Relaxed structures: Fe2S3

Films of Fe2S3 with (0001) faces were cut to different thicknesses. Each has the bulk's composition, and bare surfaces. The in-plane lattice was held at the bulk's, and all atoms relaxed.

Fe2S3 (R-3c), relaxed in PBE (GPAW):
{"group": "R-3c", "cell": {"a": 5.852, "c": 14.047}, "sites": [["Fe", "12c", 0, 0, 0.1584], ["S", "18e", 0, 0.3184, 0.75]]}

The (0001) surface of Fe2S3 (R-3c), 4.7 Å film, relaxed in PBE (GPAW) (doubtful):
10
Lattice="5.8515 0 0 -2.9257 5.0675 0 0 0 17.4345" pbc="T T F"
S 2.121 1.689 7.36
S -1.061 3.526 7.36
S 1.865 4.92 7.36
Fe 0 1.689 7.751
Fe 2.926 0 8.716
Fe 2.926 3.378 8.718
Fe 0 1.689 9.684
S 3.731 1.689 10.074
S 1.06 3.526 10.074
S -1.865 4.92 10.074

The (0001) surface of Fe2S3 (R-3c), 7.0 Å film, relaxed in PBE (GPAW) (doubtful):
15
Lattice="5.8515 0 0 -2.9257 5.0675 0 0 0 19.768" pbc="T T F"
S 4.876 0 7.451
S 1.951 1.689 7.451
S -0.975 3.379 7.451
Fe 2.926 0 8.623
Fe 0 1.689 8.623
Fe 2.926 3.378 8.623
S 0.975 0 9.884
S 3.901 1.689 9.884
S 0.975 3.378 9.884
Fe 2.926 0 11.145
Fe 0 1.689 11.145
Fe 2.926 3.378 11.145
S 4.876 0 12.317
S 1.951 1.689 12.317
S -0.975 3.379 12.317

The (0001) surface of Fe2S3 (R-3c), 9.3 Å film, relaxed in PBE (GPAW) (doubtful):
20
Lattice="5.8515 0 0 -2.9257 5.0675 0 0 0 22.1014" pbc="T T F"
Fe 0 1.689 6.803
S 1.982 1.724 7.429
S -1.021 3.388 7.429
S 1.965 5.023 7.429
Fe 2.926 0 8.675
Fe 2.926 3.378 8.799
S 3.858 1.638 9.859
S 0.953 3.441 9.859
S -1.885 5.056 9.859
Fe 0 1.689 10.882
Fe 2.926 0 11.22
S 4.919 0.051 12.242
S 1.885 1.701 12.242
S -0.953 3.315 12.242
Fe 2.926 3.378 13.302
Fe 0 1.689 13.427
S 3.887 1.734 14.673
S 1.021 3.368 14.673
S -1.982 5.033 14.673
Fe 2.926 0 15.298

The (0001) surface of Fe2S3 (R-3c), 11.7 Å film, relaxed in PBE (GPAW) (doubtful):
25
Lattice="5.8515 0 0 -2.9257 5.0675 0 0 0 24.4348" pbc="T T F"
Fe 0 1.689 6.795
S 1.982 1.724 7.423
S -1.021 3.388 7.423
S 1.965 5.023 7.423
Fe 2.926 0 8.67
Fe 2.926 3.378 8.794
S 3.857 1.637 9.852
S 0.952 3.442 9.852
S -1.884 5.056 9.852
Fe 0 1.689 10.907
Fe 2.926 0 11.197
S 4.92 0.075 12.217
S 1.863 1.689 12.217
S -0.932 3.303 12.217
Fe 2.926 3.378 13.238
Fe 0 1.689 13.527
S 3.857 1.741 14.583
S 1.042 3.39 14.583
S -1.974 5.004 14.583
Fe 2.926 0 15.641
Fe 2.926 3.378 15.765
S 1.982 1.654 17.011
S -0.96 3.423 17.011
S 1.905 5.058 17.011
Fe 0 1.689 17.64
